Computed properties of Cu3AsS3Se (Ama2)

Cu3AsS3Se was derived from Cu3AsS3Se (Cm) by rearranging the S and Se atoms into a pattern of space group Ama2.

Method
VASP relaxed the cell in r2SCAN, with PBE PAW potentials (S, Cu, As, Se), a 500 eV cutoff, Gaussian smearing of 0.1 eV. A copy was also relaxed with PBEsol (Quantum ESPRESSO) and the machine-learned potential PET-OMat-S.

Computing times, on virtual CPUs of a shared Intel Xeon server
Method | k-points | One run
r2SCAN (VASP) | 5×5×5 | not given
r2SCAN (GPAW) | 5×5×5 | 5.6 min on 8 CPUs
PBEsol (Quantum ESPRESSO) | 5×5×5 | not given
r2SCAN-L (VASP) | 5×5×5 | not given
SCAN (VASP) | 5×5×5 | not given
HSE06 (VASP) | 6×6×6 | not given
PET-OMat-S | n/a | under 1 s on 1 CPU
One run is the wall time to compute the 16-atom cell from scratch, at fixed geometry with those k-points, plus any analysis of its bands, orbitals and charges, which differs between methods. HSE06 (VASP) takes its exact exchange from every second k-point along each axis.

The formation energy's elemental references include the S8 molecule. The density of states is a broadened average over interpolated bands, and can be 20% or more from the value at the Fermi level itself. The k-mesh alone can make changes of about 3% in the density of states, so its trend here is hardly resolved.

Structure
The crystal is orthorhombic (Ama2). Its primitive cell in POSCAR format:
Cu3AsS3Se
1.0
-2.1036 6.181 -0.0154
-6.5291 0.0275 0.0154
0.0178 0.0247 7.5037
S Se Cu As
6 2 6 2
Direct
0.1084 0.6356 0
0.6083 0.6384 0.2461
0.102 0.1448 0.7461
0.6083 0.6384 0.7539
0.102 0.1448 0.2539
0.0992 0.6448 0.5
0.5943 0.1436 0.5
0.6072 0.1307 0
0.0015 0.0053 0
0.4689 0.5379 0.5
0.9801 0.5165 0.75
0.4632 0.9996 0.25
0.9801 0.5165 0.25
0.4632 0.9996 0.75
0.478 0.517 0
0.9806 0.0144 0.5

Stability
At 0 K, PET-OMat-S finds no imaginary vibration in a supercell of 64 atoms. In r2SCAN another ordering, of space group Cm, lies 3 meV/atom lower.

Properties
Method | Formation energy (eV/atom) | Volume per atom (Å³) | Bulk modulus (GPa) | Density of states within 0.4 eV of E_F (states/eV per atom)
r2SCAN | −0.267 | 18.90 | n/a | 0.22
PBEsol | −0.207 | 18.55 | n/a | 0.32
PET-OMat-S | −0.193 | 19.45 | 70 | n/a

It has no band gap in r2SCAN, and the states at the Fermi level are mainly Cu d and S p.